Relaxed structures: Ge5C

In Ge5C, one C atom in 5 was replaced by Al, Ga or In. All runs used one cell of 30 atoms, in which the atoms and the lattice relaxed.

Al substituting for C in Ge5C (I-4m2), 1 in 5, relaxed in r2SCAN (VASP):
{"group": "I-4", "cell": {"a": 8.518, "c": 16.195}, "sites": [["Al", "2a", 0, 0, 0], ["C", "8g", 0.0803, 0.2951, 0.5], ["Ge", "2c", 0, 0.5, 0.25], ["Ge", "4e", 0, 0, 0.3413], ["Ge", "4f", 0, 0.5, 0.5675], ["Ge", "8g", 0.0927, 0.8045, 0.7546], ["Ge", "8g", 0.1005, 0.3033, 0.1582], ["Ge", "8g", 0.109, 0.806, 0.4347], ["Ge", "8g", 0.1115, 0.3032, 0.8401], ["Ge", "8g", 0.118, 0.7616, 0.0693]]}

Al substituting for C in Ge5C (I-4m2), 1 in 5, relaxed in PBEsol (GPAW):
{"group": "I-4", "cell": {"a": 8.524, "c": 16.203}, "sites": [["Al", "2a", 0, 0, 0], ["C", "8g", 0.0776, 0.2952, 0.5005], ["Ge", "2c", 0, 0.5, 0.25], ["Ge", "4e", 0, 0, 0.342], ["Ge", "4f", 0, 0.5, 0.5668], ["Ge", "8g", 0.0921, 0.8051, 0.7547], ["Ge", "8g", 0.101, 0.3031, 0.1577], ["Ge", "8g", 0.1106, 0.8068, 0.4356], ["Ge", "8g", 0.1121, 0.3032, 0.8405], ["Ge", "8g", 0.1189, 0.759, 0.0685]]}

Ga substituting for C in Ge5C (I-4m2), 1 in 5, relaxed in r2SCAN (VASP):
{"group": "I-4", "cell": {"a": 8.512, "c": 16.193}, "sites": [["C", "8g", 0.0815, 0.2956, 0.4999], ["Ga", "2a", 0, 0, 0], ["Ge", "2c", 0, 0.5, 0.25], ["Ge", "4e", 0, 0, 0.3414], ["Ge", "4f", 0, 0.5, 0.5672], ["Ge", "8g", 0.0928, 0.8043, 0.7543], ["Ge", "8g", 0.101, 0.3031, 0.1583], ["Ge", "8g", 0.1087, 0.8056, 0.4347], ["Ge", "8g", 0.1107, 0.3034, 0.8402], ["Ge", "8g", 0.1171, 0.7629, 0.0699]]}

Ga substituting for C in Ge5C (I-4m2), 1 in 5, relaxed in PBEsol (GPAW):
{"group": "I-4", "cell": {"a": 8.518, "c": 16.207}, "sites": [["C", "8g", 0.0789, 0.2957, 0.5003], ["Ga", "2a", 0, 0, 0], ["Ge", "2c", 0, 0.5, 0.25], ["Ge", "4e", 0, 0, 0.3421], ["Ge", "4f", 0, 0.5, 0.5665], ["Ge", "8g", 0.0921, 0.8049, 0.7544], ["Ge", "8g", 0.1016, 0.303, 0.1579], ["Ge", "8g", 0.1102, 0.8064, 0.4357], ["Ge", "8g", 0.1113, 0.3035, 0.8406], ["Ge", "8g", 0.1181, 0.7603, 0.0692]]}

In substituting for C in Ge5C (I-4m2), 1 in 5, relaxed in r2SCAN (VASP):
{"group": "I-4", "cell": {"a": 8.579, "c": 16.149}, "sites": [["C", "8g", 0.0755, 0.2944, 0.5], ["Ge", "2c", 0, 0.5, 0.25], ["Ge", "4e", 0, 0, 0.3417], ["Ge", "4f", 0, 0.5, 0.5674], ["Ge", "8g", 0.0912, 0.8058, 0.7549], ["Ge", "8g", 0.1022, 0.3036, 0.1582], ["Ge", "8g", 0.1116, 0.8076, 0.4349], ["Ge", "8g", 0.1123, 0.3044, 0.8398], ["Ge", "8g", 0.123, 0.7501, 0.0725], ["In", "2a", 0, 0, 0]]}

In substituting for C in Ge5C (I-4m2), 1 in 5, relaxed in PBEsol (GPAW):
{"group": "I-4", "cell": {"a": 8.574, "c": 16.17}, "sites": [["C", "8g", 0.0734, 0.2948, 0.5004], ["Ge", "2c", 0, 0.5, 0.25], ["Ge", "4e", 0, 0, 0.3426], ["Ge", "4f", 0, 0.5, 0.5666], ["Ge", "8g", 0.0906, 0.8064, 0.7549], ["Ge", "8g", 0.103, 0.3035, 0.1578], ["Ge", "8g", 0.1126, 0.3045, 0.8402], ["Ge", "8g", 0.1131, 0.8082, 0.436], ["Ge", "8g", 0.1231, 0.7487, 0.0719], ["In", "2a", 0, 0, 0]]}
